Relaxed structures: Co3NiSi8

One point defect at a time was put into Co3NiSi8: Si vacancy (next to 3 Co and 1 Ni); Co-on-Si antisite (next to 2 Co and 2 Ni); Co vacancy (site 1 of 2). The perfect cell has 24 atoms. Its lattice was held, and the atoms relaxed.

A neutral Si vacancy (next to 3 Co and 1 Ni) in Co3NiSi8 (Cmmm), 24-atom cell, relaxed in PBEsol:
23
Lattice="-7.5177 0 0 3.7589 -5.3263 3.7635 3.7589 5.3263 3.7635" pbc="T T T"
Si -5.606 -1.352 1.882
Si -1.907 -1.347 1.882
Co -3.769 -0.005 1.882
Ni -0.023 0.011 1.882
Si -5.626 1.352 1.882
Si 0.003 -4.003 3.764
Si 3.756 -3.964 3.767
Co -1.876 -2.665 3.765
Co 1.875 -2.657 3.757
Si -0.01 -1.351 3.766
Si 3.769 -1.328 3.774
Si -3.756 1.323 3.763
Si -0.003 1.363 3.76
Co -1.884 2.669 3.77
Co 1.883 2.661 3.762
Si 0.01 3.998 3.753
Si 3.749 3.975 3.761
Si 1.91 -1.35 5.645
Si 5.62 -1.349 5.645
Ni 0.012 0.004 5.645
Co 3.766 -0.004 5.645
Si 1.913 1.344 5.645
Si 5.617 1.33 5.645

A neutral Co-on-Si antisite (next to 2 Co and 2 Ni) in Co3NiSi8 (Cmmm), 24-atom cell, spin-polarized, relaxed in PBEsol:
24
Lattice="-7.5177 0 0 3.7589 -5.3263 3.7635 3.7589 5.3263 3.7635" pbc="T T T"
Si -1.879 -1.338 1.902
Si 1.879 -1.338 1.902
Co -3.759 0.001 1.885
Ni 0 0.012 1.86
Si -5.613 1.343 1.882
Si -1.904 1.343 1.882
Si 0 -3.983 3.763
Si 3.759 -3.959 3.763
Co -1.882 -2.671 3.763
Co 1.882 -2.671 3.763
Co 0 -1.35 3.763
Si 3.759 -1.33 3.763
Si 0 1.317 3.763
Si 3.759 1.323 3.763
Co -1.883 2.66 3.763
Co 1.883 2.66 3.763
Si 0 3.998 3.763
Si 3.759 3.964 3.763
Si -1.879 -1.338 5.625
Si 1.879 -1.338 5.625
Co 3.759 0.001 5.642
Si 1.904 1.343 5.645
Si 5.613 1.343 5.645
Ni 0 0.012 5.667

A neutral Co vacancy (site 1 of 2) in Co3NiSi8 (Cmmm), 24-atom cell, relaxed in PBEsol:
{"group": "C2/m", "cell": {"a": 13.038, "b": 7.527, "c": 7.518, "beta": 125.21}, "sites": [["Co", "2b", 0, 0.5, 0], ["Co", "2c", 0, 0, 0.5], ["Co", "2d", 0, 0.5, 0.5], ["Co", "4f", 0.25, 0.25, 0.5], ["Ni", "4e", 0.25, 0.25, 0], ["Si", "4i", 0.1186, 0, 0.8766], ["Si", "4i", 0.1222, 0.5, 0.8713], ["Si", "4i", 0.125, 0.5, 0.3757], ["Si", "4i", 0.1264, 0, 0.3773], ["Si", "8j", 0.1225, 0.2467, 0.1258], ["Si", "8j", 0.1235, 0.2508, 0.6208]]}
